Relaxed structures: CaFe4Sb12

One point defect at a time was put into CaFe4Sb12: Sb vacancy; Ca interstitial. The perfect cell has 34 atoms. Its lattice was held, and the atoms relaxed.

CaFe4Sb12 (Im-3), spin-polarized, relaxed in r2SCAN:
{"group": "Im-3", "cell": {"a": 9.161}, "sites": [["Ca", "2a", 0, 0, 0], ["Fe", "8c", 0.25, 0.25, 0.25], ["Sb", "24g", 0, 0.3352, 0.1603]]}

A neutral Sb vacancy in CaFe4Sb12 (Im-3), 34-atom cell, spin-polarized, relaxed in r2SCAN:
33
Lattice="0 0 9.1607 -9.1607 0 0 0 -9.1607 0" pbc="T T T"
Ca -0.12 -9.15 0
Sb -6.25 -7.744 0
Sb -6.084 -1.453 0
Sb -3.102 -1.449 0
Sb -9.121 -6.079 1.463
Sb -6.06 -4.579 1.511
Sb -3.144 -4.575 1.481
Sb -0.006 -3.059 1.461
Fe -6.861 -6.868 2.298
Fe -2.255 -6.863 2.331
Fe -6.87 -2.291 2.289
Fe -2.305 -2.295 2.272
Sb -1.44 -0.032 3.048
Sb -7.671 -9.159 3.074
Sb -4.595 -7.689 3.061
Sb -4.579 -1.525 3.113
Sb -7.61 -6.03 4.58
Sb -1.381 -5.967 4.58
Ca -4.569 -4.628 4.58
Sb -7.656 -3.097 4.58
Sb -1.503 -3.091 4.58
Sb -4.579 -1.525 6.047
Sb -7.671 -9.159 6.086
Sb -4.595 -7.689 6.1
Sb -1.44 -0.032 6.113
Fe -2.255 -6.863 6.829
Fe -6.861 -6.868 6.863
Fe -6.87 -2.291 6.871
Fe -2.305 -2.295 6.889
Sb -6.06 -4.579 7.65
Sb -9.121 -6.079 7.698
Sb -3.144 -4.575 7.68
Sb -0.006 -3.059 7.7

A neutral Sb vacancy in CaFe4Sb12 (Im-3), 34-atom cell, spin-polarized, relaxed in PBEsol:
33
Lattice="0 0 9.0634 -9.0634 0 0 0 -9.0634 0" pbc="T T T"
Sb -6.254 -7.603 0
Sb -3.064 -1.718 0
Sb -6.037 -1.447 0
Ca -0.059 -0.171 0
Sb -9.058 -6.039 1.485
Sb -6 -4.503 1.497
Sb -9.049 -3.045 1.478
Sb -3.082 -4.563 1.564
Fe -6.768 -6.784 2.241
Fe -2.264 -2.237 2.239
Fe -6.792 -2.25 2.27
Fe -2.223 -6.755 2.356
Sb -7.569 -9.05 3.037
Sb -1.445 -9.032 3.016
Sb -4.499 -7.563 3.017
Sb -4.532 -1.484 3.07
Sb -7.536 -5.998 4.532
Sb -1.45 -5.953 4.532
Ca -4.606 -4.522 4.532
Sb -7.573 -3.04 4.532
Sb -1.503 -3.017 4.532
Sb -7.569 -9.05 6.026
Sb -1.445 -9.032 6.047
Sb -4.499 -7.563 6.047
Sb -4.532 -1.484 5.993
Fe -2.223 -6.755 6.708
Fe -6.768 -6.784 6.823
Fe -6.792 -2.25 6.794
Fe -2.264 -2.237 6.824
Sb -3.082 -4.563 7.499
Sb -9.058 -6.039 7.578
Sb -6 -4.503 7.566
Sb -9.049 -3.045 7.585

A neutral Ca interstitial in CaFe4Sb12 (Im-3), 34-atom cell, spin-polarized, relaxed in r2SCAN (doubtful):
{"group": "Pmm2", "cell": {"a": 9.161, "b": 9.161, "c": 9.161}, "sites": [["Ca", "1a", 0, 0, 0.9275], ["Ca", "1b", 0, 0.5, 0.2971], ["Ca", "1d", 0.5, 0.5, 0.5036], ["Fe", "4i", 0.251, 0.2481, 0.2573], ["Fe", "4i", 0.2514, 0.2501, 0.7569], ["Sb", "2e", 0.1628, 0, 0.347], ["Sb", "2e", 0.1692, 0, 0.6585], ["Sb", "2f", 0.3345, 0.5, 0.1665], ["Sb", "2f", 0.3403, 0.5, 0.8445], ["Sb", "2g", 0, 0.2388, 0.1369], ["Sb", "2g", 0, 0.3374, 0.8392], ["Sb", "2h", 0.5, 0.1642, 0.6678], ["Sb", "2h", 0.5, 0.1648, 0.3476], ["Sb", "4i", 0.1777, 0.3356, 0.5119], ["Sb", "4i", 0.3389, 0.1599, 0.0053]]}

A neutral Ca interstitial in CaFe4Sb12 (Im-3), 34-atom cell, spin-polarized, relaxed in PBEsol:
{"group": "Pmm2", "cell": {"a": 9.063, "b": 9.063, "c": 9.063}, "sites": [["Ca", "1a", 0, 0, 0.9237], ["Ca", "1b", 0, 0.5, 0.2974], ["Ca", "1d", 0.5, 0.5, 0.4987], ["Fe", "4i", 0.2495, 0.2501, 0.2578], ["Fe", "4i", 0.2504, 0.25, 0.7574], ["Sb", "2e", 0.168, 0, 0.346], ["Sb", "2e", 0.1728, 0, 0.6593], ["Sb", "2f", 0.3332, 0.5, 0.1667], ["Sb", "2f", 0.3392, 0.5, 0.8414], ["Sb", "2g", 0, 0.2333, 0.1438], ["Sb", "2g", 0, 0.3344, 0.8383], ["Sb", "2h", 0.5, 0.165, 0.6689], ["Sb", "2h", 0.5, 0.1655, 0.3452], ["Sb", "4i", 0.1771, 0.3341, 0.5119], ["Sb", "4i", 0.3378, 0.1624, 0.0058]]}
